Relaxed structures: Y2ScAu2

Films of Y2ScAu2 were cut with (100) or (101) faces. Each has the bulk's composition, and bare surfaces. Indices refer to the conventional cell of the ordered crystal (P4/mbm). The in-plane lattice was held at the bulk's, and all atoms relaxed.

Y2ScAu2 (P4/mbm), relaxed in PBEsol:
{"group": "P4/mbm", "cell": {"a": 7.917, "c": 3.708}, "sites": [["Au", "4h", 0.1337, 0.3663, 0.5], ["Sc", "2b", 0, 0, 0.5], ["Y", "4g", 0.1654, 0.6654, 0]]}

The (100) surface of Y2ScAu2 (P4/mbm), 11.9 Å film, relaxed in r2SCAN:
15
Lattice="8.0002 0 0 0 3.754 0 0 0 23.535" pbc="T T F"
Y 4.907 0 6.494
Au 2.62 1.877 6.909
Sc 7.977 1.877 7.925
Au 5.184 1.877 8.68
Y 2.7 0 9.206
Y 6.616 0 10.5
Au 1.05 1.877 10.694
Sc 4 1.877 11.768
Au 6.95 1.877 12.841
Y 1.385 0 13.035
Y 5.3 0 14.329
Au 2.817 1.877 14.855
Sc 0.024 1.877 15.61
Au 5.38 1.877 16.626
Y 3.093 0 17.041

The (100) surface of Y2ScAu2 (P4/mbm), 11.9 Å film, relaxed in PBEsol:
15
Lattice="7.9166 0 0 0 3.7082 0 0 0 23.535" pbc="T T F"
Y 4.896 0 6.53
Au 2.618 1.854 6.939
Sc 7.905 1.854 7.948
Au 5.108 1.854 8.711
Y 2.673 0 9.216
Y 6.561 0 10.488
Au 1.039 1.854 10.72
Sc 3.958 1.854 11.768
Au 6.877 1.854 12.815
Y 1.356 0 13.047
Y 5.244 0 14.319
Au 2.809 1.854 14.824
Sc 0.012 1.854 15.587
Au 5.299 1.854 16.596
Y 3.021 0 17.005

The (101) surface of Y2ScAu2 (P4/mbm), 11.8 Å film, relaxed in r2SCAN:
35
Lattice="8.0002 0 0 0 8.8372 0 0 0 24.1846" pbc="T T F"
Y 6.642 2.573 6.603
Au 2.817 7.473 6.746
Sc 0.102 8.3 7.3
Au 5.201 0.233 7.424
Y 1.417 5.005 7.669
Au 1.114 1.988 8.122
Y 5.242 6.074 8.158
Sc 3.914 2.76 8.613
Au 6.954 3.957 9.031
Y 2.743 8.526 9.389
Y 6.589 0.986 9.864
Au 2.926 5.52 9.98
Sc 7.963 6.545 10.372
Y 1.391 3.195 10.883
Au 5.116 7.411 10.864
Y 5.271 4.374 11.452
Au 1.03 0.257 11.646
Sc 4 1.239 12.092
Au 6.97 2.221 12.539
Y 2.73 6.941 12.733
Au 2.884 3.904 13.32
Y 6.609 8.119 13.301
Sc 0.037 4.77 13.813
Au 5.074 5.794 14.205
Y 1.411 1.491 14.321
Y 5.257 2.789 14.796
Au 1.046 7.357 15.154
Sc 4.086 8.554 15.572
Y 2.758 5.24 16.026
Au 6.887 0.49 16.062
Y 6.583 6.31 16.516
Au 2.8 2.245 16.76
Sc 7.899 3.015 16.885
Au 5.183 3.842 17.439
Y 1.358 8.741 17.581

The (101) surface of Y2ScAu2 (P4/mbm), 11.8 Å film, relaxed in PBEsol:
35
Lattice="7.9166 0 0 0 8.742 0 0 0 24.1846" pbc="T T F"
Y 6.556 2.515 6.659
Au 2.773 7.382 6.806
Sc 0.073 8.176 7.404
Au 5.109 0.211 7.486
Y 1.401 4.934 7.699
Au 1.084 1.96 8.173
Y 5.155 5.98 8.171
Sc 3.86 2.723 8.648
Au 6.893 3.908 9.062
Y 2.717 8.436 9.416
Y 6.5 0.989 9.898
Au 2.893 5.471 10.007
Sc 7.874 6.47 10.392
Y 1.379 3.165 10.9
Au 5.056 7.317 10.865
Y 5.207 4.313 11.452
Au 1.001 0.257 11.639
Sc 3.958 1.225 12.092
Au 6.915 2.194 12.546
Y 2.709 6.88 12.733
Au 2.861 3.876 13.32
Y 6.538 8.028 13.284
Sc 0.042 4.723 13.793
Au 5.024 5.721 14.177
Y 1.417 1.461 14.286
Y 5.2 2.757 14.769
Au 1.024 7.285 15.123
Sc 4.056 8.47 15.537
Au 6.832 0.491 16.011
Y 2.761 5.212 16.014
Y 6.515 6.259 16.486
Au 2.807 2.24 16.699
Sc 7.843 3.016 16.78
Au 5.144 3.811 17.378
Y 1.361 8.678 17.525
